Relaxed structures: ScAlN2

The outermost plane of Al on both faces of a (11-20) film of ScAlN2 was replaced by B, Ga or In. The film has 20 atoms in its cell. They relaxed, at the in-plane lattice that an earlier step gave it.

A (11-20) film of ScAlN2, about 8 Å thick ({110} on the underlying cubic axes), relaxed in PBEsol (VASP):
20
Lattice="5.1969 -0.0013 0 -1.7676 4.945 0 0 0 19.0662" pbc="T T F"
Sc 2.598 -0.001 6.461
N 0.683 1.283 6.543
N 2.746 3.661 6.543
Al -0.884 2.472 6.774
Al 0 0 7.928
Sc 1.715 2.472 7.932
N 3.485 1.19 7.967
N -0.055 3.754 7.967
Sc 2.598 -0.001 9.533
N 0.707 1.223 9.533
Al -0.884 2.472 9.533
N 2.722 3.721 9.533
Al 0 0 11.138
N 3.485 1.19 11.1
Sc 1.715 2.472 11.134
N -0.055 3.754 11.1
Al -0.884 2.472 12.292
N 0.683 1.283 12.523
N 2.746 3.661 12.523
Sc 2.598 -0.001 12.605

A (11-20) film of ScAlN2, about 8 Å thick ({110} on the underlying cubic axes), with B for the outermost Al, relaxed in PBEsol (VASP):
20
Lattice="5.1969 -0.0013 0 -1.7676 4.945 0 0 0 19.1334" pbc="T T F"
Sc 2.598 -0.001 6.519
N 0.285 1.535 6.654
N 3.144 3.409 6.654
B -0.884 2.472 6.997
Sc 1.715 2.472 7.937
Al 0 0 7.995
N 3.447 1.158 7.999
N -0.018 3.786 7.999
Sc 2.598 -0.001 9.567
N 0.692 1.233 9.567
Al -0.884 2.472 9.567
N 2.737 3.711 9.567
Al 0 0 11.138
N 3.447 1.158 11.134
N -0.018 3.786 11.134
Sc 1.715 2.472 11.196
B -0.884 2.472 12.137
N 0.285 1.535 12.48
N 3.144 3.409 12.48
Sc 2.598 -0.001 12.615

A (11-20) film of ScAlN2, about 8 Å thick ({110} on the underlying cubic axes), with Ga for the outermost Al, relaxed in PBEsol (VASP):
20
Lattice="5.1969 -0.0013 0 -1.7676 4.945 0 0 0 19.1334" pbc="T T F"
Sc 2.598 -0.001 6.498
N 0.755 1.222 6.56
N 2.674 3.722 6.56
Ga -0.884 2.472 6.701
Al 0 0 7.982
N 3.491 1.187 8.022
Sc 1.715 2.472 7.969
N -0.061 3.756 8.022
Sc 2.598 -0.001 9.567
N 0.709 1.228 9.567
Al -0.884 2.472 9.567
N 2.72 3.715 9.567
N 3.491 1.187 11.111
N -0.061 3.756 11.111
Al 0 0 11.151
Sc 1.715 2.472 11.164
Ga -0.884 2.472 12.433
Sc 2.598 -0.001 12.636
N 0.755 1.222 12.573
N 2.674 3.722 12.573

A (11-20) film of ScAlN2, about 8 Å thick ({110} on the underlying cubic axes), with In for the outermost Al, relaxed in PBEsol (VASP):
20
Lattice="5.1969 -0.0013 0 -1.7676 4.945 0 0 0 19.1334" pbc="T T F"
In -0.884 2.472 6.399
Sc 2.598 -0.001 6.541
N 0.845 1.155 6.529
N 2.584 3.789 6.529
Al 0 0 8.001
N 3.494 1.187 8.046
Sc 1.715 2.472 7.985
N -0.065 3.757 8.046
Sc 2.598 -0.001 9.567
N 0.717 1.233 9.567
Al -0.884 2.472 9.567
N 2.712 3.711 9.567
Al 0 0 11.132
N 3.494 1.187 11.087
Sc 1.715 2.472 11.148
N -0.065 3.757 11.087
Sc 2.598 -0.001 12.593
N 0.845 1.155 12.605
N 2.584 3.789 12.605
In -0.884 2.472 12.734
